Relaxed structures: Sc4Pt2AgCu

One point defect at a time was put into Sc4Pt2AgCu: Sc vacancy (next to 3 Ag, 1 Cu, 4 Pt and 6 Sc); Cu vacancy; Cu-on-Ag antisite. The perfect cell has 32 atoms. Its lattice was held, and the atoms relaxed.

Sc4Pt2AgCu (R-3m), relaxed in r2SCAN:
{"group": "R-3m", "cell": {"a": 4.662, "c": 22.882}, "sites": [["Ag", "3b", 0, 0, 0.5], ["Cu", "3a", 0, 0, 0], ["Pt", "6c", 0, 0, 0.2498], ["Sc", "6c", 0, 0, 0.1219], ["Sc", "6c", 0, 0, 0.3723]]}

Sc4Pt2AgCu (R-3m), relaxed in PBEsol:
{"group": "R-3m", "cell": {"a": 4.626, "c": 22.69}, "sites": [["Ag", "3b", 0, 0, 0.5], ["Cu", "3a", 0, 0, 0], ["Pt", "6c", 0, 0, 0.2495], ["Sc", "6c", 0, 0, 0.122], ["Sc", "6c", 0, 0, 0.3723]]}

A neutral Sc vacancy (next to 3 Ag, 1 Cu, 4 Pt and 6 Sc) in Sc4Pt2AgCu (R-3m), 32-atom cell, relaxed in r2SCAN:
{"group": "R3m", "cell": {"a": 9.324, "c": 22.882}, "sites": [["Ag", "3a", 0, 0, 0.4993], ["Ag", "9b", 0.2182, 0.1091, 0.1554], ["Cu", "3a", 0, 0, 0.9875], ["Cu", "9b", 0.1681, 0.3361, 0.3377], ["Pt", "3a", 0, 0, 0.2577], ["Pt", "3a", 0, 0, 0.7492], ["Pt", "9b", 0.1683, 0.3366, 0.5872], ["Pt", "9b", 0.1756, 0.3512, 0.0815], ["Sc", "3a", 0, 0, 0.3745], ["Sc", "3a", 0, 0, 0.6305], ["Sc", "3a", 0, 0, 0.8732], ["Sc", "9b", 0.1679, 0.3358, 0.958], ["Sc", "9b", 0.1723, 0.3445, 0.2146], ["Sc", "9b", 0.1724, 0.3449, 0.4596], ["Sc", "9b", 0.1731, 0.3462, 0.708]]}

A neutral Sc vacancy (next to 3 Ag, 1 Cu, 4 Pt and 6 Sc) in Sc4Pt2AgCu (R-3m), 32-atom cell, relaxed in PBEsol:
{"group": "R3m", "cell": {"a": 9.252, "c": 22.69}, "sites": [["Ag", "3a", 0, 0, 0.5012], ["Ag", "9b", 0.1097, 0.2194, 0.8444], ["Cu", "3a", 0, 0, 0.0119], ["Cu", "9b", 0.0021, 0.501, 0.9954], ["Pt", "3a", 0, 0, 0.2515], ["Pt", "3a", 0, 0, 0.7428], ["Pt", "9b", 0.0033, 0.5017, 0.746], ["Pt", "9b", 0.017, 0.5085, 0.2517], ["Sc", "3a", 0, 0, 0.127], ["Sc", "3a", 0, 0, 0.37], ["Sc", "3a", 0, 0, 0.6256], ["Sc", "9b", 0.0026, 0.5013, 0.3755], ["Sc", "9b", 0.0112, 0.5056, 0.1188], ["Sc", "9b", 0.0115, 0.5058, 0.8735], ["Sc", "9b", 0.0127, 0.5064, 0.6252]]}

A neutral Cu vacancy in Sc4Pt2AgCu (R-3m), 32-atom cell, relaxed in r2SCAN:
{"group": "R-3m", "cell": {"a": 9.324, "c": 22.882}, "sites": [["Ag", "3b", 0, 0, 0.5], ["Ag", "9d", 0, 0.5, 0.5], ["Cu", "9e", 0, 0.5, 0], ["Pt", "6c", 0, 0, 0.2498], ["Pt", "18h", 0.0004, 0.5002, 0.2498], ["Sc", "6c", 0, 0, 0.1196], ["Sc", "6c", 0, 0, 0.3718], ["Sc", "18h", 0.0016, 0.5008, 0.8781], ["Sc", "18h", 0.0025, 0.5013, 0.6282]]}

A neutral Cu vacancy in Sc4Pt2AgCu (R-3m), 32-atom cell, relaxed in PBEsol:
{"group": "R-3m", "cell": {"a": 9.252, "c": 22.69}, "sites": [["Ag", "3b", 0, 0, 0.5], ["Ag", "9d", 0, 0.5, 0.5], ["Cu", "9e", 0, 0.5, 0], ["Pt", "6c", 0, 0, 0.2494], ["Pt", "18h", 0.001, 0.5005, 0.2494], ["Sc", "6c", 0, 0, 0.1194], ["Sc", "6c", 0, 0, 0.3718], ["Sc", "18h", 0.0017, 0.5009, 0.878], ["Sc", "18h", 0.0029, 0.5015, 0.6282]]}

A neutral Cu-on-Ag antisite in Sc4Pt2AgCu (R-3m), 32-atom cell, relaxed in r2SCAN:
{"group": "R-3m", "cell": {"a": 9.324, "c": 22.882}, "sites": [["Ag", "9d", 0, 0.5, 0.5], ["Cu", "3a", 0, 0, 0], ["Cu", "3b", 0, 0, 0.5], ["Cu", "9e", 0, 0.5, 0], ["Pt", "6c", 0, 0, 0.2499], ["Pt", "18h", 0.0002, 0.5001, 0.7501], ["Sc", "6c", 0, 0, 0.1224], ["Sc", "6c", 0, 0, 0.3743], ["Sc", "18h", 0.0017, 0.5009, 0.3725], ["Sc", "18h", 0.0062, 0.5031, 0.1229]]}

A neutral Cu-on-Ag antisite in Sc4Pt2AgCu (R-3m), 32-atom cell, relaxed in PBEsol:
{"group": "R-3m", "cell": {"a": 9.252, "c": 22.69}, "sites": [["Ag", "9d", 0, 0.5, 0.5], ["Cu", "3a", 0, 0, 0], ["Cu", "3b", 0, 0, 0.5], ["Cu", "9e", 0, 0.5, 0], ["Pt", "6c", 0, 0, 0.2496], ["Pt", "18h", 0.0005, 0.5003, 0.7502], ["Sc", "6c", 0, 0, 0.1225], ["Sc", "6c", 0, 0, 0.3743], ["Sc", "18h", 0.0017, 0.5009, 0.3725], ["Sc", "18h", 0.0061, 0.503, 0.1229]]}
